Relaxed structures: LaTaO4

In LaTaO4, every O atom was replaced by Se or Te. Each began in the structure of LaTaO4, and the atoms and the lattice relaxed within its symmetry.

LaTaO4 (Cmc21), relaxed in SG4 (VASP):
{"group": "Cmc2_1", "cell": {"a": 3.945, "b": 14.686, "c": 5.594}, "sites": [["La", "4a", 0, 0.1732, 0.4877], ["O", "4a", 0, 0.0882, 0.0695], ["O", "4a", 0, 0.3003, 0.7454], ["O", "4a", 0, 0.3348, 0.267], ["O", "4a", 0, 0.4692, 0.8792], ["Ta", "4a", 0, 0.4143, 0.5371]]}

LaTaSe4 (Cmc21), unstable to distortion according to a learned potential, relaxed in PBEsol (our DFT code):
{"group": "Cmc2_1", "cell": {"a": 5.043, "b": 17.224, "c": 6.922}, "sites": [["La", "4a", 0, 0.1567, 0.4593], ["Se", "4a", 0, 0.092, 0.051], ["Se", "4a", 0, 0.281, 0.7652], ["Se", "4a", 0, 0.3317, 0.245], ["Se", "4a", 0, 0.4613, 0.9111], ["Ta", "4a", 0, 0.4008, 0.5544]]}

LaTaSe4 (Cmc21), unstable to distortion according to a learned potential, relaxed in SG4 (VASP):
{"group": "Cmc2_1", "cell": {"a": 5.061, "b": 17.043, "c": 6.872}, "sites": [["La", "4a", 0, 0.1554, 0.4597], ["Se", "4a", 0, 0.0941, 0.0454], ["Se", "4a", 0, 0.2793, 0.7695], ["Se", "4a", 0, 0.3289, 0.2436], ["Se", "4a", 0, 0.4616, 0.9112], ["Ta", "4a", 0, 0.3991, 0.5567]]}

LaTaTe4 (Cmc21), unstable to distortion according to a learned potential, relaxed in PBEsol (our DFT code) (doubtful: it relaxed to a cell whose proportions differ from the given one's by over 8%):
{"group": "Cmc2_1", "cell": {"a": 5.417, "b": 18.865, "c": 7.186}, "sites": [["La", "4a", 0, 0.1546, 0.4515], ["Ta", "4a", 0, 0.4012, 0.5783], ["Te", "4a", 0, 0.1001, 0.0316], ["Te", "4a", 0, 0.2771, 0.7733], ["Te", "4a", 0, 0.3385, 0.2295], ["Te", "4a", 0, 0.4643, 0.9218]]}

LaTaTe4 (Cmc21), unstable to distortion according to a learned potential, relaxed in SG4 (VASP) (doubtful: it relaxed to a cell whose proportions differ from the given one's by over 8%):
{"group": "Cmc2_1", "cell": {"a": 5.447, "b": 18.423, "c": 7.154}, "sites": [["La", "4a", 0, 0.1542, 0.0512], ["Ta", "4a", 0, 0.3987, 0.9209], ["Te", "4a", 0, 0.1023, 0.4753], ["Te", "4a", 0, 0.2744, 0.7195], ["Te", "4a", 0, 0.333, 0.2699], ["Te", "4a", 0, 0.4642, 0.5773]]}
